BaCa2Sb2 (P-3m1)

This crystal was modelled from BaMg2Bi2 (P-3m1) by replacing Mg by Ca, then replacing Bi by Sb.

How was it computed?
VASP relaxed the cell in LDA, with PBE PAW potentials (Ca_sv, Sb, Ba_sv), a 450 eV cutoff, Gaussian smearing of 0.02 eV. That geometry also served for G0W0@PBE (ABINIT) and GLLB-SC (GPAW). A copy was also relaxed with the machine-learned potential PET-OMat-S.

The G0W0@PBE k-mesh misses a band edge, which was reached by a step of 0.26 eV along the LDA bands.

Where are the atoms?
The crystal is trigonal (P-3m1). Its primitive cell in POSCAR format:
BaCa2Sb2
1.0
0 2.546 -4.4098
0 2.546 4.4098
8.1403 0 0
Ca Ba Sb
2 1 2
Direct
0.6667 0.3333 0.3623
0.3333 0.6667 0.6377
0 0 0
0.3333 0.6667 0.2489
0.6667 0.3333 0.7511

What is known of its stability?
At 0 K, LDA finds no imaginary vibration at the zone centre.

What does the calculation predict?
Property | Method and value
Band gap (eV) | LDA gives 1.04, G0W0@PBE gives 1.83, GLLB-SC gives 2.34
Formation energy (eV/atom) | LDA gives −1.085, PET-OMat-S gives −1.050
Volume per atom (Å³) | LDA gives 36.56, PET-OMat-S gives 39.60
Mean static permittivity | LDA gives 14.6
Bulk modulus (GPa) | LDA gives 35, PET-OMat-S gives 30
Harmonic-mean electron mass (m_e) | LDA gives 0.482, GLLB-SC gives 0.525
Harmonic-mean hole mass (m_e) | LDA gives 0.50, GLLB-SC gives 0.56
Mean electronic permittivity | LDA gives 8.41

In LDA the gap is indirect; the valence edge is mainly Sb p; the conduction edge is mainly Ba d and Ca d.

Computing times, on virtual CPUs of a shared server
Method | k-points | One run
LDA (VASP) | 5×5×3 | not given
GLLB-SC (GPAW) | 5×5×3 | 3.8 min on 2 CPUs
HSE06@PBE (GPAW) | 3×3×2 | 2.3 min on 2 CPUs
G0W0@PBE (ABINIT) | 3×3×1 | not given
PET-OMat-S | n/a | under 1 s on 1 CPU
One run is the wall time to compute the 5-atom cell from scratch, at fixed geometry with those k-points, plus any analysis of its bands, orbitals and charges, which differs between methods.